Relaxed structures: Nb5Mo4Cu

One point defect at a time was put into Nb5Mo4Cu: Mo vacancy (8-fold site); Cu-on-Mo antisite (8-fold site). The perfect cell has 40 atoms. Its lattice was held, and the atoms relaxed.

Nb5Mo4Cu (P4/mmm), relaxed in PBEsol:
{"group": "P4/mmm", "cell": {"a": 3.21, "c": 15.517}, "sites": [["Cu", "1d", 0.5, 0.5, 0.5], ["Mo", "2h", 0.5, 0.5, 0.1022], ["Mo", "2h", 0.5, 0.5, 0.3084], ["Nb", "1a", 0, 0, 0], ["Nb", "2g", 0, 0, 0.2056], ["Nb", "2g", 0, 0, 0.4058]]}

A neutral Mo vacancy (8-fold site) in Nb5Mo4Cu (P4/mmm), 40-atom cell, relaxed in r2SCAN:
{"group": "I4mm", "cell": {"a": 6.469, "c": 31.286}, "sites": [["Cu", "2a", 0, 0, 0], ["Cu", "2a", 0, 0, 0.4999], ["Cu", "4b", 0, 0.5, 0.4999], ["Mo", "2a", 0, 0, 0.0965], ["Mo", "2a", 0, 0, 0.1993], ["Mo", "2a", 0, 0, 0.4032], ["Mo", "2a", 0, 0, 0.5956], ["Mo", "2a", 0, 0, 0.6991], ["Mo", "2a", 0, 0, 0.801], ["Mo", "2a", 0, 0, 0.904], ["Mo", "4b", 0, 0.5, 0.0959], ["Mo", "4b", 0, 0.5, 0.1997], ["Mo", "4b", 0, 0.5, 0.3011], ["Mo", "4b", 0, 0.5, 0.4035], ["Nb", "8c", 0.249, 0.249, 0.3521], ["Nb", "8c", 0.2493, 0.2493, 0.5476], ["Nb", "8c", 0.2494, 0.2494, 0.2505], ["Nb", "8c", 0.2498, 0.2498, 0.4519], ["Nb", "8c", 0.25, 0.25, 0.1479]]}

A neutral Mo vacancy (8-fold site) in Nb5Mo4Cu (P4/mmm), 40-atom cell, relaxed in PBEsol:
{"group": "I4mm", "cell": {"a": 6.421, "c": 31.034}, "sites": [["Cu", "2a", 0, 0, 0.4999], ["Cu", "2a", 0, 0, 0], ["Cu", "4b", 0, 0.5, 0.4998], ["Mo", "2a", 0, 0, 0.0966], ["Mo", "2a", 0, 0, 0.1994], ["Mo", "2a", 0, 0, 0.4032], ["Mo", "2a", 0, 0, 0.5957], ["Mo", "2a", 0, 0, 0.6992], ["Mo", "2a", 0, 0, 0.801], ["Mo", "2a", 0, 0, 0.9037], ["Mo", "4b", 0, 0.5, 0.096], ["Mo", "4b", 0, 0.5, 0.1997], ["Mo", "4b", 0, 0.5, 0.3011], ["Mo", "4b", 0, 0.5, 0.4035], ["Nb", "8c", 0.2488, 0.2488, 0.3521], ["Nb", "8c", 0.2491, 0.2491, 0.2506], ["Nb", "8c", 0.2494, 0.2494, 0.5474], ["Nb", "8c", 0.2498, 0.2498, 0.452], ["Nb", "8c", 0.25, 0.25, 0.6479]]}

A neutral Cu-on-Mo antisite (8-fold site) in Nb5Mo4Cu (P4/mmm), 40-atom cell, relaxed in r2SCAN:
{"group": "I4mm", "cell": {"a": 6.469, "c": 31.286}, "sites": [["Cu", "2a", 0, 0, 0.0003], ["Cu", "2a", 0, 0, 0.301], ["Cu", "2a", 0, 0, 0.4996], ["Cu", "4b", 0, 0.5, 0.4999], ["Mo", "2a", 0, 0, 0.0964], ["Mo", "2a", 0, 0, 0.2006], ["Mo", "2a", 0, 0, 0.4023], ["Mo", "2a", 0, 0, 0.5952], ["Mo", "2a", 0, 0, 0.698], ["Mo", "2a", 0, 0, 0.8011], ["Mo", "2a", 0, 0, 0.905], ["Mo", "4b", 0, 0.5, 0.0958], ["Mo", "4b", 0, 0.5, 0.1992], ["Mo", "4b", 0, 0.5, 0.3012], ["Mo", "4b", 0, 0.5, 0.4038], ["Nb", "8c", 0.2476, 0.2476, 0.75], ["Nb", "8c", 0.2481, 0.2481, 0.8527], ["Nb", "8c", 0.2491, 0.2491, 0.5475], ["Nb", "8c", 0.2493, 0.2493, 0.4521], ["Nb", "8c", 0.2494, 0.2494, 0.1478]]}

A neutral Cu-on-Mo antisite (8-fold site) in Nb5Mo4Cu (P4/mmm), 40-atom cell, relaxed in PBEsol:
{"group": "I4mm", "cell": {"a": 6.421, "c": 31.034}, "sites": [["Cu", "2a", 0, 0, 0.0003], ["Cu", "2a", 0, 0, 0.3011], ["Cu", "2a", 0, 0, 0.4997], ["Cu", "4b", 0, 0.5, 0.4999], ["Mo", "2a", 0, 0, 0.0966], ["Mo", "2a", 0, 0, 0.2006], ["Mo", "2a", 0, 0, 0.4023], ["Mo", "2a", 0, 0, 0.5954], ["Mo", "2a", 0, 0, 0.6981], ["Mo", "2a", 0, 0, 0.8011], ["Mo", "2a", 0, 0, 0.9049], ["Mo", "4b", 0, 0.5, 0.0959], ["Mo", "4b", 0, 0.5, 0.1993], ["Mo", "4b", 0, 0.5, 0.3011], ["Mo", "4b", 0, 0.5, 0.4037], ["Nb", "8c", 0.2478, 0.2478, 0.7501], ["Nb", "8c", 0.2482, 0.2482, 0.8527], ["Nb", "8c", 0.2492, 0.2492, 0.5473], ["Nb", "8c", 0.2493, 0.2493, 0.4523], ["Nb", "8c", 0.2495, 0.2495, 0.1477]]}
